CoAgSb2 (P4/mmm)

CoAgSb2 was modelled from CoAgIn2 (P2/m; itself made from NiAl by substitution) by replacing In by Sb.

Structure relaxed by PBEsol in the program VASP. Relaxed separately: the machine-learned potential MACE-MPA-0.

Computing times, on virtual CPUs of a shared server
Method | k-points | One run
PBEsol (VASP) | 11×11×5 | 33 s on 1 CPU
r2SCAN (VASP) | 11×11×5 | 2.3 min on 1 CPU
MACE-MPA-0 | n/a | under 1 s on 1 CPU
One run is the wall time to compute the 4-atom cell from scratch, at fixed geometry with those k-points, plus any analysis of its bands, orbitals and charges, which differs between methods.

A machine-learned potential finds that this structure, once disturbed, distorts and gains at least 159 meV per atom. The properties listed below are for a state with no moment on Co. The plasma energy is the unscreened one, from the bands' slopes on the Fermi surface, which was sampled on a fine grid of its own, and not on the k-mesh. It is not the plasmon's energy, which is shifted by transitions between bands. Among metals that have been measured, Drude fits to optical data mostly come within 10% of such values for simple and noble metals. They are up to about 40% lower for transition metals and their compounds, and lower still for strongly correlated ones. The mean over directions is a root mean square. The product ρλ of resistivity and mean free path follows from the Fermi surface alone, which was sampled on a fine grid of its own, and not on the k-mesh. It assumes one mean free path λ for all electrons, and gives neither ρ nor λ by itself. The smaller it is, the less resistivity a thin film's or wire's surfaces add. As a guide to real films it is rough: among metals that have been measured, fits to resistivity against thickness match it for some, and are larger for most, at times tenfold. The mean over directions is a harmonic one.

data_CoAgSb2
_symmetry_space_group_name_H-M 'P4/mmm'
_symmetry_Int_Tables_number 123
_cell_length_a 3.106
_cell_length_b 3.106
_cell_length_c 7.775
_cell_angle_alpha 90
_cell_angle_beta 90
_cell_angle_gamma 90
loop_
_atom_site_label
_atom_site_fract_x
_atom_site_fract_y
_atom_site_fract_z
Co1 0.5 0.5 0
Ag1 0.5 0.5 0.5
Sb1 0 0 0.2062

Property | Method and value
Formation energy (eV/atom) | PBEsol gives 0.155, MACE-MPA-0 gives 0.163
Volume per atom (Å³) | PBEsol gives 18.75, MACE-MPA-0 gives 19.71
Drude plasma energy (mean over directions), in eV | PBEsol gives 4.68
Resistivity times mean free path, ρλ (mean over directions), in 10⁻¹⁶ Ω m² | PBEsol gives 12.9

It has no band gap in PBEsol.

At 0 K, PBEsol finds almost no stiffness against one strain. In PBEsol it is unstable against its elements.